Relaxed structures: Ga3Al4P7

In Ga3Al4P7, one Ga atom in 9 (site 3 of 3) was replaced by Zn, Cd or Pb. All runs used one cell of 42 atoms, in which the atoms and the lattice relaxed.

Zn substituting for Ga (site 3 of 3) in Ga3Al4P7 (R3m), 1 in 9, relaxed in r2SCAN:
42
Lattice="0 6.6951 -0.0009 5.7981 3.3475 -0.0018 -1.9274 -1.1128 -22.085" pbc="T T T"
Al -1.926 -1.105 -22.077
Al 0.013 2.232 -22.078
Al 1.934 5.58 -22.079
P 0.001 2.236 -19.722
P 1.939 5.583 -19.723
P 3.869 8.926 -19.724
Ga 0.005 0.003 -18.944
Ga 1.938 3.35 -18.944
Zn 3.871 6.698 -18.919
P 0.002 0.001 -16.57
P 1.935 3.349 -16.57
P 3.867 6.696 -16.564
Al -0.011 4.457 -15.791
Al 3.868 4.48 -15.792
Al 1.949 7.804 -15.792
P 1.931 1.12 -13.403
P 0.006 4.467 -13.404
P 3.868 4.46 -13.404
Al 0 2.235 -12.624
Al 1.938 5.582 -12.625
Al 3.868 8.925 -12.626
P 0.001 2.233 -10.248
P 1.935 5.581 -10.249
P 3.868 8.927 -10.25
Ga 0.002 0.001 -9.464
Ga 1.935 3.349 -9.465
Ga 3.867 6.696 -9.464
P 0.002 0.002 -7.095
P 1.935 3.348 -7.096
P 3.867 6.696 -7.095
Al 1.935 1.117 -6.312
Al 0.003 4.465 -6.315
Al 3.868 4.464 -6.313
P 1.934 1.117 -3.943
P 0.002 4.464 -3.946
P 3.867 4.464 -3.944
Ga 0.002 2.234 -3.15
Ga 1.933 5.58 -3.151
Ga 3.868 8.927 -3.152
P 0.001 2.237 -0.792
P 1.93 5.578 -0.792
P 3.871 8.925 -0.793

Zn substituting for Ga (site 3 of 3) in Ga3Al4P7 (R3m), 1 in 9, relaxed in PBEsol:
42
Lattice="0 6.6825 -0.0013 5.7872 3.3412 -0.0025 -1.9218 -1.1095 -22.0271" pbc="T T T"
Al -1.92 -1.101 -22.013
Al 0.015 2.229 -22.014
Al 1.932 5.571 -22.015
P -0.004 2.237 -19.662
P 1.944 5.578 -19.662
P 3.864 8.902 -19.664
Ga 0.007 0.004 -18.902
Ga 1.936 3.345 -18.903
Zn 3.865 6.687 -18.878
P 0.003 0.002 -16.532
P 1.932 3.343 -16.533
P 3.861 6.684 -16.535
Al -0.01 4.449 -15.756
Al 3.862 4.473 -15.756
Al 1.947 7.79 -15.756
P 1.929 1.118 -13.371
P 0.008 4.459 -13.372
P 3.862 4.453 -13.372
Al 0.001 2.231 -12.593
Al 1.936 5.573 -12.594
Al 3.862 8.909 -12.595
P 0.002 2.23 -10.22
P 1.932 5.571 -10.221
P 3.861 8.911 -10.222
Ga 0.003 0.002 -9.441
Ga 1.932 3.343 -9.443
Ga 3.861 6.684 -9.441
P 0.003 0.002 -7.078
P 1.932 3.343 -7.079
P 3.861 6.684 -7.078
Al 1.932 1.116 -6.294
Al 0.003 4.457 -6.297
Al 3.861 4.456 -6.295
P 1.931 1.115 -3.928
P 0.002 4.456 -3.931
P 3.86 4.456 -3.929
Ga 0.002 2.23 -3.14
Ga 1.93 5.569 -3.141
Ga 3.861 8.91 -3.143
P 0.001 2.233 -0.788
P 1.926 5.567 -0.788
P 3.864 8.908 -0.79

Cd substituting for Ga (site 3 of 3) in Ga3Al4P7 (R3m), 1 in 9, relaxed in r2SCAN:
42
Lattice="0.0005 6.7132 -0.0003 5.8145 3.357 -0.0006 -1.9365 -1.118 -22.2038" pbc="T T T"
P 0.109 2.177 -19.894
P 3.878 2.363 -19.894
P 1.833 5.534 -19.894
Ga 0.001 0.001 -19.02
Ga 1.939 3.357 -19.02
Cd 3.878 6.714 -19.005
P 0.001 0.001 -16.644
P 1.939 3.357 -16.644
P 3.878 6.714 -16.498
Al 1.937 1.121 -15.823
Al 0.004 4.477 -15.823
Al 3.878 4.473 -15.823
P 1.927 1.127 -13.439
P 0.015 4.484 -13.439
P 3.878 4.462 -13.439
Al -0.006 2.243 -12.661
Al 1.947 5.599 -12.661
Al 3.878 8.944 -12.661
P -0.002 2.241 -10.287
P 1.942 5.597 -10.287
P 3.878 8.948 -10.287
Ga 0.001 0.002 -9.508
Ga 1.94 3.357 -9.508
Ga 3.877 6.713 -9.499
P 0.001 0.002 -7.137
P 1.941 3.356 -7.137
P 3.876 6.713 -7.13
Al 1.938 1.12 -6.354
Al 0.002 4.476 -6.366
Al 3.877 4.475 -6.355
P 1.938 1.119 -3.982
P 0.001 4.476 -3.999
P 3.877 4.475 -3.983
Ga 0 2.245 -3.199
Ga 1.933 5.591 -3.199
Ga 3.883 8.948 -3.2
P 0 2.255 -0.836
P 1.923 5.586 -0.836
P 3.892 8.942 -0.837
Al 0 0.025 -0.044
Al 1.96 3.344 -0.045
Al 3.855 6.701 -0.044

Cd substituting for Ga (site 3 of 3) in Ga3Al4P7 (R3m), 1 in 9, relaxed in PBEsol:
42
Lattice="0.0005 6.6999 -0.0004 5.8031 3.3504 -0.0009 -1.9318 -1.1153 -22.1429" pbc="T T T"
P 0.1 2.178 -19.83
P 3.871 2.347 -19.83
P 1.84 5.528 -19.83
Ga 0.002 0.001 -18.973
Ga 1.936 3.351 -18.973
Cd 3.871 6.701 -18.961
P 0.002 0.001 -16.603
P 1.936 3.351 -16.603
P 3.87 6.701 -16.468
Al 1.933 1.119 -15.786
Al 0.005 4.469 -15.786
Al 3.87 4.464 -15.786
P 1.924 1.126 -13.405
P 0.015 4.475 -13.406
P 3.871 4.453 -13.405
Al -0.006 2.239 -12.628
Al 1.945 5.589 -12.629
Al 3.871 8.925 -12.629
P -0.002 2.237 -10.257
P 1.939 5.586 -10.258
P 3.871 8.93 -10.258
Ga 0.001 0.002 -9.484
Ga 1.937 3.35 -9.484
Ga 3.869 6.7 -9.474
P 0.001 0.003 -7.119
P 1.937 3.35 -7.119
P 3.868 6.7 -7.112
Al 1.934 1.118 -6.334
Al 0.003 4.468 -6.347
Al 3.87 4.466 -6.335
P 1.934 1.117 -3.966
P 0.001 4.467 -3.984
P 3.869 4.467 -3.967
Ga 0 2.24 -3.188
Ga 1.929 5.58 -3.188
Ga 3.875 8.93 -3.189
P 0 2.251 -0.832
P 1.92 5.575 -0.832
P 3.885 8.924 -0.833
Al 0 0.025 -0.038
Al 1.956 3.338 -0.038
Al 3.848 6.688 -0.038

Pb substituting for Ga (site 3 of 3) in Ga3Al4P7 (R3m), 1 in 9, spin-polarized, relaxed in r2SCAN:
42
Lattice="0.0007 6.7423 0.0003 5.84 3.3717 0.0005 -1.9481 -1.1248 -22.2519" pbc="T T T"
P 0.227 2.115 -19.977
P 3.892 2.511 -19.977
P 1.716 5.485 -19.977
Ga -0.002 0 -19.053
Ga 1.945 3.37 -19.052
Pb 3.891 6.741 -19.095
P 0 0 -16.669
P 1.947 3.371 -16.668
P 3.895 6.743 -16.412
Al 1.919 1.14 -15.82
Al 0.028 4.511 -15.82
Al 3.894 4.464 -15.82
P 1.929 1.133 -13.446
P 0.016 4.504 -13.446
P 3.892 4.475 -13.446
Al -0.01 2.252 -12.666
Al 1.955 5.623 -12.666
Al 3.893 8.979 -12.666
P -0.004 2.252 -10.298
P 1.951 5.621 -10.298
P 3.895 8.984 -10.298
Ga 0 0.002 -9.522
Ga 1.949 3.37 -9.522
Ga 3.892 6.742 -9.507
P -0.001 0.003 -7.152
P 1.949 3.369 -7.152
P 3.89 6.741 -7.141
Al 1.944 1.124 -6.371
Al 0.001 4.495 -6.391
Al 3.893 4.493 -6.371
P 1.946 1.124 -3.997
P 0.001 4.495 -4.027
P 3.894 4.494 -3.997
Ga 0 2.259 -3.227
Ga 1.937 5.613 -3.227
Ga 3.904 8.984 -3.227
P 0 2.274 -0.854
P 1.924 5.605 -0.854
P 3.916 8.976 -0.853
Al -0.001 0.039 -0.083
Al 1.98 3.351 -0.083
Al 3.859 6.722 -0.083

Pb substituting for Ga (site 3 of 3) in Ga3Al4P7 (R3m), 1 in 9, spin-polarized, relaxed in PBEsol:
42
Lattice="0.0015 6.7261 0.0005 5.8272 3.3643 0.0009 -1.945 -1.123 -22.2096" pbc="T T T"
P 0.22 2.113 -19.937
P 3.883 2.497 -19.937
P 1.717 5.475 -19.937
Pb 3.881 6.724 -19.052
Ga -0.004 -0.001 -19.012
Ga 1.94 3.361 -19.012
P 0.001 0.001 -16.64
P 1.944 3.364 -16.639
P 3.888 6.728 -16.38
Al 1.913 1.139 -15.789
Al 0.033 4.502 -15.789
Al 3.886 4.451 -15.788
P 1.922 1.13 -13.42
P 0.016 4.493 -13.42
P 3.882 4.464 -13.42
Al -0.013 2.247 -12.641
Al 1.951 5.61 -12.64
Al 3.884 8.955 -12.64
P -0.004 2.247 -10.276
P 1.948 5.608 -10.275
P 3.888 8.962 -10.275
Ga 0 0.002 -9.506
Ga 1.945 3.362 -9.506
Ga 3.884 6.726 -9.487
P -0.002 0.003 -7.142
P 1.944 3.361 -7.142
P 3.88 6.724 -7.128
Al 1.938 1.121 -6.358
Al 0.001 4.484 -6.38
Al 3.883 4.482 -6.357
P 1.941 1.122 -3.988
P 0.002 4.484 -4.019
P 3.885 4.484 -3.987
Ga -0.001 2.254 -3.224
Ga 1.932 5.599 -3.224
Ga 3.896 8.962 -3.223
P -0.001 2.267 -0.854
P 1.92 5.592 -0.855
P 3.908 8.955 -0.853
Al -0.001 0.036 -0.084
Al 1.974 3.345 -0.084
Al 3.852 6.708 -0.083
